Relaxed structures: Mg2ZnPAs

One point defect at a time was put into Mg2ZnPAs: P vacancy; Zn-on-P antisite; As-on-Zn antisite. The perfect cell has 30 atoms. Its lattice was held, and the atoms relaxed.

A neutral P vacancy in Mg2ZnPAs (P3m1), 30-atom cell, spin-polarized, relaxed in PBE (VASP):
{"group": "P31m", "cell": {"a": 7.131, "c": 13.3}, "sites": [["As", "3c", 0, 0.3229, 0.6139], ["As", "3c", 0, 0.3381, 0.1172], ["Mg", "3c", 0, 0.2897, 0.3222], ["Mg", "3c", 0, 0.3344, 0.8186], ["Mg", "3c", 0, 0.6348, 0.4991], ["Mg", "3c", 0, 0.669, 0.9958], ["P", "1a", 0, 0, 0.8813], ["P", "2b", "1/3", "2/3", 0.3783], ["P", "2b", "1/3", "2/3", 0.8807], ["Zn", "1a", 0, 0, 0.1758], ["Zn", "1a", 0, 0, 0.6909], ["Zn", "2b", "1/3", "2/3", 0.1902], ["Zn", "2b", "1/3", "2/3", 0.6854]]}

A neutral Zn-on-P antisite in Mg2ZnPAs (P3m1), 30-atom cell, spin-polarized, relaxed in PBE (VASP):
{"group": "P31m", "cell": {"a": 7.131, "c": 13.3}, "sites": [["As", "3c", 0, 0.3251, 0.6156], ["As", "3c", 0, 0.3398, 0.1129], ["Mg", "3c", 0, 0.2852, 0.3177], ["Mg", "3c", 0, 0.3363, 0.819], ["Mg", "3c", 0, 0.6129, 0.4878], ["Mg", "3c", 0, 0.669, 0.994], ["P", "1a", 0, 0, 0.8795], ["P", "2b", "1/3", "2/3", 0.3714], ["P", "2b", "1/3", "2/3", 0.8813], ["Zn", "1a", 0, 0, 0.1721], ["Zn", "1a", 0, 0, 0.4664], ["Zn", "1a", 0, 0, 0.6927], ["Zn", "2b", "1/3", "2/3", 0.1856], ["Zn", "2b", "1/3", "2/3", 0.6858]]}

A neutral As-on-Zn antisite in Mg2ZnPAs (P3m1), 30-atom cell, relaxed in PBE (VASP):
{"group": "P31m", "cell": {"a": 7.131, "c": 13.3}, "sites": [["As", "1a", 0, 0, 0.1988], ["As", "3c", 0, 0.3322, 0.6162], ["As", "3c", 0, 0.35, 0.1125], ["Mg", "3c", 0, 0.3333, 0.3194], ["Mg", "3c", 0, 0.3354, 0.817], ["Mg", "3c", 0, 0.6595, 0.4975], ["Mg", "3c", 0, 0.6741, 0.9902], ["P", "1a", 0, 0, 0.3952], ["P", "1a", 0, 0, 0.8799], ["P", "2b", "1/3", "2/3", 0.3829], ["P", "2b", "1/3", "2/3", 0.8814], ["Zn", "1a", 0, 0, 0.6855], ["Zn", "2b", "1/3", "2/3", 0.1901], ["Zn", "2b", "1/3", "2/3", 0.6868]]}
